Relaxed structures: Zr2Ni4ZnAl

Films of Zr2Ni4ZnAl were cut with (10-10) or (11-20) faces. Each has the bulk's composition, and bare surfaces. The in-plane lattice was held at the bulk's, and all atoms relaxed.

The (11-20) surface of Zr2Ni4ZnAl (P-3m1), 10.1 Å film, relaxed in r2SCAN:
40
Lattice="8.0196 0 0 0 7.0465 0 0 0 21.1149" pbc="T T F"
Zn 0 3.523 6.453
Al 4.01 3.523 6.481
Ni 0.754 1.184 6.565
Ni 3.306 1.183 6.577
Zr 6.027 1.172 6.647
Zr 1.993 5.875 6.647
Ni 4.714 5.864 6.577
Ni 7.265 5.863 6.565
Zn 0 0 8.53
Al 4.01 0 8.545
Zr 1.997 2.322 8.503
Ni 4.704 2.354 8.53
Ni 7.336 2.354 8.511
Ni 0.684 4.693 8.511
Ni 3.316 4.693 8.53
Zr 6.023 4.724 8.503
Ni 0.686 1.19 10.557
Ni 3.352 1.187 10.557
Zr 6.04 1.158 10.557
Zn 0 3.523 10.557
Al 4.01 3.523 10.557
Zr 1.979 5.889 10.557
Ni 4.668 5.86 10.557
Ni 7.333 5.856 10.557
Zn 0 0 12.585
Al 4.01 0 12.57
Zr 1.997 2.322 12.612
Ni 4.704 2.354 12.585
Ni 7.336 2.354 12.604
Ni 0.684 4.693 12.604
Ni 3.316 4.693 12.585
Zr 6.023 4.724 12.612
Ni 3.306 1.183 14.538
Zr 6.027 1.172 14.468
Zr 1.993 5.875 14.468
Ni 4.714 5.864 14.538
Ni 0.754 1.184 14.55
Al 4.01 3.523 14.633
Ni 7.265 5.863 14.55
Zn 0 3.523 14.662

The (11-20) surface of Zr2Ni4ZnAl (P-3m1), 10.1 Å film, relaxed in PBEsol:
40
Lattice="7.9351 0 0 0 7.0277 0 0 0 21.1149" pbc="T T F"
Zn 0 3.514 6.454
Al 3.968 3.514 6.477
Ni 0.736 1.17 6.572
Ni 3.276 1.171 6.582
Ni 4.659 5.857 6.582
Ni 7.199 5.857 6.572
Zr 5.968 1.163 6.661
Zr 1.967 5.865 6.661
Zn 0 0 8.542
Zr 1.972 2.321 8.501
Ni 4.653 2.349 8.534
Ni 7.254 2.352 8.52
Ni 0.681 4.676 8.52
Ni 3.282 4.678 8.534
Zr 5.963 4.707 8.501
Al 3.968 0 8.554
Ni 0.692 1.187 10.557
Ni 3.31 1.184 10.557
Zr 5.981 1.16 10.557
Zn 0 3.514 10.557
Al 3.968 3.514 10.557
Ni 4.625 5.843 10.557
Ni 7.243 5.84 10.557
Zr 1.954 5.867 10.557
Zn 0 0 12.573
Al 3.968 0 12.561
Zr 1.972 2.321 12.614
Ni 4.653 2.349 12.581
Ni 7.254 2.352 12.595
Ni 0.681 4.676 12.595
Ni 3.282 4.678 12.581
Zr 5.963 4.707 12.614
Ni 0.736 1.17 14.543
Ni 3.276 1.171 14.533
Zr 5.968 1.163 14.454
Zr 1.967 5.865 14.454
Ni 4.659 5.857 14.533
Ni 7.199 5.857 14.543
Al 3.968 3.514 14.638
Zn 0 3.514 14.661
